Relaxed structures: MgZnO2

One point defect at a time was put into strained MgZnO2: Mg vacancy; O interstitial; Li interstitial. The perfect cell has 28 atoms. Its lattice was held, and the atoms relaxed.

A neutral O interstitial in MgZnO2 (R-3m), under -1.6% of biaxial strain in the (0001) plane ({111} on the underlying cubic axes), 28-atom cell, relaxed in PBE (Quantum ESPRESSO):
{"group": "R3", "cell": {"a": 7.918, "c": 14.953}, "sites": [["Mg", "3a", 0, 0, 0.9224], ["Mg", "9b", 0.0483, 0.7963, 0.5856], ["Mg", "9b", 0.1423, 0.4312, 0.9252], ["O", "3a", 0, 0, 0.177], ["O", "3a", 0, 0, 0.6276], ["O", "3a", 0, 0, 0.7237], ["O", "9b", 0.0501, 0.8103, 0.3383], ["O", "9b", 0.0566, 0.8101, 0.8483], ["O", "9b", 0.1439, 0.4264, 0.6694], ["O", "9b", 0.1443, 0.4222, 0.1723], ["Zn", "3a", 0, 0, 0.4232], ["Zn", "9b", 0.0376, 0.8045, 0.0899], ["Zn", "9b", 0.1227, 0.4086, 0.4283]]}

A neutral Li interstitial in MgZnO2 (R-3m), under -1.6% of biaxial strain in the (0001) plane ({111} on the underlying cubic axes), 28-atom cell, relaxed in PBE (Quantum ESPRESSO):
{"group": "R3", "cell": {"a": 7.918, "c": 14.953}, "sites": [["Li", "3a", 0, 0, 0.4881], ["Mg", "3a", 0, 0, 0.3433], ["Mg", "9b", 0.0501, 0.8113, 0.0271], ["Mg", "9b", 0.1461, 0.429, 0.3548], ["O", "3a", 0, 0, 0.1063], ["O", "3a", 0, 0, 0.6078], ["O", "9b", 0.045, 0.8072, 0.2767], ["O", "9b", 0.054, 0.8158, 0.7677], ["O", "9b", 0.1414, 0.4327, 0.6132], ["O", "9b", 0.1472, 0.4378, 0.1029], ["Zn", "3a", 0, 0, 0.8569], ["Zn", "9b", 0.0487, 0.6057, 0.1959], ["Zn", "9b", 0.129, 0.4288, 0.8544]]}
